Relaxed structures: In2GaP2Sb

Shear strain was applied to In2GaP2Sb between [0001] and [11-20]. The strain is the decrease of the right angle between them, in hundredths of a radian. Indices refer to the conventional cell of the ordered crystal (P3m1). Only the atoms relaxed in the strained cells.

In2GaP2Sb (P3m1), +1.5% shear strain between [0001] and [11-20], relaxed in PBEsol (VASP):
12
Lattice="0.0158 2.1018 -3.6404 0.0158 2.1018 3.6404 20.7127 0.1553 0" pbc="T T T"
P 4.057 2.12 -1.214
In 6.574 2.139 -1.213
Sb 14.745 2.206 -1.213
In 17.564 2.25 -1.214
In 10.611 0.104 0
P 18.363 0.146 0
Ga 0.045 4.2 0
Sb 7.832 4.237 0
P 0.672 2.1 1.214
In 3.222 2.122 1.213
P 11.446 2.204 1.213
Ga 13.801 2.208 1.214

In2GaP2Sb (P3m1), +3% shear strain between [0001] and [11-20], relaxed in PBEsol (VASP):
12
Lattice="0.0315 2.1018 -3.6404 0.0315 2.1018 3.6404 20.7127 0.3105 0" pbc="T T T"
P 4.073 2.136 -1.214
In 6.59 2.175 -1.214
Sb 14.76 2.31 -1.213
In 17.579 2.4 -1.214
In 10.611 0.212 0
P 18.363 0.294 0
Ga 0.077 4.197 0
Sb 7.865 4.269 0
P 0.688 2.097 1.214
In 3.237 2.14 1.213
P 11.461 2.308 1.214
Ga 13.817 2.316 1.214

In2GaP2Sb (P3m1), +4.5% shear strain between [0001] and [11-20], relaxed in PBEsol (VASP) (doubtful):
12
Lattice="0.0473 2.1018 -3.6404 0.0473 2.1018 3.6404 20.7127 0.4658 0" pbc="T T T"
P 4.089 2.145 -1.216
In 6.607 2.196 -1.217
Sb 14.776 2.424 -1.21
In 17.594 2.555 -1.214
In 10.609 0.326 0.002
P 18.362 0.445 0
Ga 0.108 4.192 0
Sb 7.899 4.288 -0.002
P 0.703 2.092 1.213
In 3.253 2.152 1.211
P 11.476 2.42 1.215
Ga 13.832 2.432 1.217
